Relaxed structures: Sn8Ge7Si

Biaxial strain was applied to Sn8Ge7Si in the (11-20) plane. Positive strain is tensile. Indices refer to the conventional cell of the ordered crystal (P3m1). The atoms and the rest of the lattice relaxed, so that the only stress is the imposed one.

Sn8Ge7Si (P3m1), relaxed in r2SCAN (VASP):
{"group": "P3m1", "cell": {"a": 4.313, "c": 28.487}, "sites": [["Ge", "1a", 0, 0, 0.0519], ["Ge", "1a", 0, 0, 0.7014], ["Ge", "1a", 0, 0, 0.7877], ["Ge", "1b", "1/3", "2/3", 0.0774], ["Ge", "1b", "1/3", "2/3", 0.588], ["Ge", "1b", "1/3", "2/3", 0.6756], ["Ge", "1c", "2/3", "1/3", 0.3242], ["Si", "1a", 0, 0, 0.2014], ["Sn", "1a", 0, 0, 0.2927], ["Sn", "1a", 0, 0, 0.4576], ["Sn", "1a", 0, 0, 0.5565], ["Sn", "1a", 0, 0, 0.9591], ["Sn", "1b", "1/3", "2/3", 0.1718], ["Sn", "1c", "2/3", "1/3", 0.4171], ["Sn", "1c", "2/3", "1/3", 0.8191], ["Sn", "1c", "2/3", "1/3", 0.9186]]}

Sn8Ge7Si (P3m1), relaxed in PBEsol (VASP):
{"group": "P3m1", "cell": {"a": 4.294, "c": 28.451}, "sites": [["Ge", "1a", 0, 0, 0.0525], ["Ge", "1a", 0, 0, 0.7012], ["Ge", "1a", 0, 0, 0.7875], ["Ge", "1b", "1/3", "2/3", 0.0774], ["Ge", "1b", "1/3", "2/3", 0.5882], ["Ge", "1b", "1/3", "2/3", 0.6758], ["Ge", "1c", "2/3", "1/3", 0.3239], ["Si", "1a", 0, 0, 0.2012], ["Sn", "1a", 0, 0, 0.2922], ["Sn", "1a", 0, 0, 0.4581], ["Sn", "1a", 0, 0, 0.5565], ["Sn", "1a", 0, 0, 0.9598], ["Sn", "1b", "1/3", "2/3", 0.1717], ["Sn", "1c", "2/3", "1/3", 0.4166], ["Sn", "1c", "2/3", "1/3", 0.819], ["Sn", "1c", "2/3", "1/3", 0.9184]]}

Sn8Ge7Si (P3m1), +0.5% biaxial strain in the (11-20) plane, relaxed in r2SCAN (VASP):
{"group": "Cm", "cell": {"a": 7.507, "b": 4.299, "c": 28.634, "beta": 90.0}, "sites": [["Ge", "2a", 0.0002, 0, 0.9482], ["Ge", "2a", 0.0004, 0, 0.2123], ["Ge", "2a", 0.0005, 0, 0.2985], ["Ge", "2a", 0.1676, 0.5, 0.9225], ["Ge", "2a", 0.1676, 0.5, 0.4119], ["Ge", "2a", 0.1677, 0.5, 0.3245], ["Ge", "2a", 0.3319, 0, 0.6758], ["Si", "2a", 0.4995, 0.5, 0.7985], ["Sn", "2a", 0, 0, 0.4436], ["Sn", "2a", 0.0003, 0, 0.5423], ["Sn", "2a", 0.0004, 0, 0.0409], ["Sn", "2a", 0.167, 0.5, 0.8283], ["Sn", "2a", 0.3323, 0, 0.583], ["Sn", "2a", 0.3324, 0, 0.0814], ["Sn", "2a", 0.3328, 0, 0.1809], ["Sn", "2a", 0.4995, 0.5, 0.7074]]}

Sn8Ge7Si (P3m1), +0.5% biaxial strain in the (11-20) plane, relaxed in PBEsol (VASP):
{"group": "Cm", "cell": {"a": 7.474, "b": 4.276, "c": 28.593, "beta": 90.0}, "sites": [["Ge", "2a", 0.0004, 0, 0.2127], ["Ge", "2a", 0.0008, 0, 0.2988], ["Ge", "2a", 0.0009, 0, 0.9476], ["Ge", "2a", 0.1679, 0.5, 0.4117], ["Ge", "2a", 0.1683, 0.5, 0.3243], ["Ge", "2a", 0.1687, 0.5, 0.9225], ["Ge", "2a", 0.3308, 0, 0.676], ["Si", "2a", 0.4992, 0.5, 0.7986], ["Sn", "2a", 0.0001, 0, 0.4435], ["Sn", "2a", 0.0006, 0, 0.04], ["Sn", "2a", 0.1669, 0.5, 0.8284], ["Sn", "2a", 0.3316, 0, 0.5835], ["Sn", "2a", 0.3323, 0, 0.0817], ["Sn", "2a", 0.3327, 0, 0.181], ["Sn", "2a", 0.4987, 0.5, 0.7078], ["Sn", "2a", 0.5, 0.5, 0.5419]]}

Sn8Ge7Si (P3m1), +1% biaxial strain in the (11-20) plane, relaxed in r2SCAN (VASP):
{"group": "Cm", "cell": {"a": 7.545, "b": 4.286, "c": 28.776, "beta": 90.0}, "sites": [["Ge", "2a", 0.0006, 0, 0.9483], ["Ge", "2a", 0.0006, 0, 0.2985], ["Ge", "2a", 0.0007, 0, 0.2125], ["Ge", "2a", 0.1683, 0.5, 0.4118], ["Ge", "2a", 0.1683, 0.5, 0.3246], ["Ge", "2a", 0.1684, 0.5, 0.9224], ["Ge", "2a", 0.3308, 0, 0.6757], ["Si", "2a", 0.4992, 0.5, 0.7984], ["Sn", "2a", 0.0006, 0, 0.5423], ["Sn", "2a", 0.0008, 0, 0.0408], ["Sn", "2a", 0.1675, 0.5, 0.8283], ["Sn", "2a", 0.3312, 0, 0.5831], ["Sn", "2a", 0.3316, 0, 0.0815], ["Sn", "2a", 0.3322, 0, 0.1809], ["Sn", "2a", 0.4993, 0.5, 0.7075], ["Sn", "2a", 0.4999, 0.5, 0.4436]]}

Sn8Ge7Si (P3m1), +1% biaxial strain in the (11-20) plane, relaxed in PBEsol (VASP):
{"group": "Cm", "cell": {"a": 7.511, "b": 4.26, "c": 28.735, "beta": 90.0}, "sites": [["Ge", "2a", 0.0006, 0, 0.2128], ["Ge", "2a", 0.0011, 0, 0.2987], ["Ge", "2a", 0.0014, 0, 0.9476], ["Ge", "2a", 0.1688, 0.5, 0.4117], ["Ge", "2a", 0.1694, 0.5, 0.3244], ["Ge", "2a", 0.17, 0.5, 0.9224], ["Ge", "2a", 0.3292, 0, 0.6759], ["Si", "2a", 0.4989, 0.5, 0.7985], ["Sn", "2a", 0, 0, 0.4436], ["Sn", "2a", 0.0003, 0, 0.5418], ["Sn", "2a", 0.0013, 0, 0.0399], ["Sn", "2a", 0.1675, 0.5, 0.8284], ["Sn", "2a", 0.3304, 0, 0.5835], ["Sn", "2a", 0.3313, 0, 0.0819], ["Sn", "2a", 0.3318, 0, 0.181], ["Sn", "2a", 0.4981, 0.5, 0.7079]]}

Sn8Ge7Si (P3m1), +1.5% biaxial strain in the (11-20) plane, relaxed in r2SCAN (VASP):
{"group": "Cm", "cell": {"a": 7.582, "b": 4.273, "c": 28.919, "beta": 90.0}, "sites": [["Ge", "2a", 0.0007, 0, 0.9483], ["Ge", "2a", 0.0009, 0, 0.2985], ["Ge", "2a", 0.0009, 0, 0.2126], ["Ge", "2a", 0.169, 0.5, 0.4118], ["Ge", "2a", 0.169, 0.5, 0.3247], ["Ge", "2a", 0.1691, 0.5, 0.9223], ["Ge", "2a", 0.3295, 0, 0.6756], ["Si", "2a", 0.499, 0.5, 0.7983], ["Sn", "2a", 0.001, 0, 0.5422], ["Sn", "2a", 0.0016, 0, 0.0407], ["Sn", "2a", 0.168, 0.5, 0.8283], ["Sn", "2a", 0.3303, 0, 0.5831], ["Sn", "2a", 0.3309, 0, 0.0816], ["Sn", "2a", 0.3315, 0, 0.1809], ["Sn", "2a", 0.499, 0.5, 0.7075], ["Sn", "2a", 0.4997, 0.5, 0.4437]]}

Sn8Ge7Si (P3m1), +1.5% biaxial strain in the (11-20) plane, relaxed in PBEsol (VASP):
{"group": "Cm", "cell": {"a": 7.549, "b": 4.246, "c": 28.878, "beta": 90.0}, "sites": [["Ge", "2a", 0.0009, 0, 0.213], ["Ge", "2a", 0.0015, 0, 0.9477], ["Ge", "2a", 0.0015, 0, 0.2987], ["Ge", "2a", 0.1696, 0.5, 0.4116], ["Ge", "2a", 0.1703, 0.5, 0.3245], ["Ge", "2a", 0.1707, 0.5, 0.9223], ["Ge", "2a", 0.3279, 0, 0.6758], ["Si", "2a", 0.4985, 0.5, 0.7984], ["Sn", "2a", 0.0005, 0, 0.5417], ["Sn", "2a", 0.0019, 0, 0.0398], ["Sn", "2a", 0.1679, 0.5, 0.8284], ["Sn", "2a", 0.3293, 0, 0.5836], ["Sn", "2a", 0.3305, 0, 0.082], ["Sn", "2a", 0.3312, 0, 0.1811], ["Sn", "2a", 0.4977, 0.5, 0.708], ["Sn", "2a", 0.5, 0.5, 0.4436]]}

Sn8Ge7Si (P3m1), +1.5% biaxial strain in the (11-20) plane, other dimensions held, relaxed in r2SCAN (VASP):
{"group": "Cm", "cell": {"a": 7.582, "b": 4.313, "c": 28.919, "beta": 90.0}, "sites": [["Ge", "2a", 0.0003, 0, 0.9484], ["Ge", "2a", 0.0004, 0, 0.2984], ["Ge", "2a", 0.0006, 0, 0.2125], ["Ge", "2a", 0.1679, 0.5, 0.3247], ["Ge", "2a", 0.1679, 0.5, 0.4119], ["Ge", "2a", 0.168, 0.5, 0.9224], ["Ge", "2a", 0.3312, 0, 0.6756], ["Si", "2a", 0.4994, 0.5, 0.7983], ["Sn", "2a", 0.0006, 0, 0.5424], ["Sn", "2a", 0.001, 0, 0.0409], ["Sn", "2a", 0.1675, 0.5, 0.8282], ["Sn", "2a", 0.3315, 0, 0.583], ["Sn", "2a", 0.332, 0, 0.0814], ["Sn", "2a", 0.3323, 0, 0.1809], ["Sn", "2a", 0.4996, 0.5, 0.7074], ["Sn", "2a", 0.4997, 0.5, 0.4437]]}

Sn8Ge7Si (P3m1), +1.5% biaxial strain in the (11-20) plane, other dimensions held, relaxed in PBEsol (VASP):
{"group": "Cm", "cell": {"a": 7.549, "b": 4.294, "c": 28.878, "beta": 90.0}, "sites": [["Ge", "2a", 0.0005, 0, 0.2127], ["Ge", "2a", 0.0009, 0, 0.2986], ["Ge", "2a", 0.0012, 0, 0.9478], ["Ge", "2a", 0.1684, 0.5, 0.4117], ["Ge", "2a", 0.1688, 0.5, 0.3244], ["Ge", "2a", 0.1694, 0.5, 0.9224], ["Ge", "2a", 0.3299, 0, 0.6759], ["Si", "2a", 0.4992, 0.5, 0.7985], ["Sn", "2a", 0, 0, 0.4436], ["Sn", "2a", 0.0002, 0, 0.5419], ["Sn", "2a", 0.0011, 0, 0.0402], ["Sn", "2a", 0.1675, 0.5, 0.8283], ["Sn", "2a", 0.3308, 0, 0.5834], ["Sn", "2a", 0.3317, 0, 0.0817], ["Sn", "2a", 0.332, 0, 0.181], ["Sn", "2a", 0.4984, 0.5, 0.7078]]}
